Relaxed structures: MgSiAs2

Films of MgSiAs2 with (110) faces were cut to different thicknesses. Each has the bulk's composition, and bare surfaces. Indices refer to the conventional cell of the ordered crystal (I-42d). The in-plane lattice was held at the bulk's, and all atoms relaxed.

The (110) surface of MgSiAs2 (I-42d), 12.6 Å film, relaxed in PBEsol (VASP):
24
Lattice="6.7659 0.0017 0 -1.5592 6.5838 0 0 0 23.7986" pbc="T T F"
As 5.106 4.173 6.177
As 2.292 0.532 6.666
Mg 2.842 3.145 7.052
Si -1.396 6.188 7.121
As 5.559 0.843 8.532
Mg 5.923 3.46 8.601
Si 3.313 0.076 8.738
As 1.585 4.317 8.999
As 2.373 1.016 10.708
Mg 6.686 0.103 10.829
Si 2.553 3.367 10.923
As 4.809 4.064 10.916
Si 5.936 3.368 12.875
As 1.427 4.063 12.882
Mg 3.303 0.102 12.969
As 5.756 1.017 13.091
As 4.968 4.318 14.8
Si 6.696 0.077 15.061
Mg 2.54 3.46 15.197
As 2.176 0.843 15.266
Mg -0.541 3.144 16.746
Si 1.987 6.189 16.678
As 5.675 0.533 17.132
As 1.723 4.173 17.622
